La5TiIn2N2 (I4/mmm)

This crystal was derived from Sc3InN (Pm-3m) by replacing 83.3% of the Sc by La in an ordered pattern, then replacing Sc by Ti.

How was it computed?
The geometry is from r2SCAN (500 eV cutoff) under symmetry constraints. Values from the hybrid HSE06 and PBEsol follow a separate relaxation.

Computing times, on virtual CPUs of a shared AMD EPYC server
Method | k-points | One run
r2SCAN | 6×6×6 | 62 s on 1 CPU
PBEsol | 6×6×6 | 43 s on 1 CPU
r2SCAN+SOC | 6×6×6 | 1.7 min on 2 CPUs
HSE06 | 6×6×6 | 54 s on 8 CPUs
HISS | 6×6×6 | 56 s on 8 CPUs
One run is the wall time to compute the 10-atom cell from scratch, at fixed geometry with those k-points, plus any analysis of its bands, orbitals and charges, which differs between methods.

HSE06 tends to make a metal's bands too wide and its moments too large, so a GGA is often nearer to measurement. The density of states is a broadened average over interpolated bands, and can be 20% or more from the value at the Fermi level itself. A review of the runs doubts the density of states, as the average over energy may be far from the value at the Fermi level itself, and can even change the other way.

Where are the atoms?
data_La5TiIn2N2
_symmetry_space_group_name_H-M 'I4/mmm'
_symmetry_Int_Tables_number 139
_cell_length_a 7.272
_cell_length_b 7.272
_cell_length_c 9.407
_cell_angle_alpha 90
_cell_angle_beta 90
_cell_angle_gamma 90
loop_
_atom_site_label
_atom_site_fract_x
_atom_site_fract_y
_atom_site_fract_z
N1 0 0 0.288
La1 0.25 0.25 0.25
Ti1 0 0 0.5
La2 0 0 0
In1 0 0.5 0

What does the calculation predict?
Property | Method and value
Formation energy (eV/atom) | r2SCAN gives −0.948, HSE06 gives −0.888, PBEsol gives −0.863
Volume per atom (Å³) | r2SCAN gives 24.87, HSE06 gives 24.75, PBEsol gives 23.83
Bulk modulus (GPa) | HSE06 gives 76, PBEsol gives 79
Density of states at E_F (states/eV per atom) | r2SCAN gives 0.57, HSE06 gives 0.42, PBEsol gives 0.65
Shear modulus (GPa) | HSE06 gives 48, PBEsol gives 45
Debye temperature from elasticity (K) | HSE06 gives 302, PBEsol gives 293

It has no band gap in r2SCAN, and the states at the Fermi level are mainly La d and Ti d. It has none in HSE06 or HISS either. The machine-learned potential SevenNet-0 disagrees on the shear modulus, giving 24 GPa.

What is known of its stability?
At 0 K, r2SCAN finds a vibration that is very soft or unstable, though HSE06 finds no imaginary vibration at the zone centre.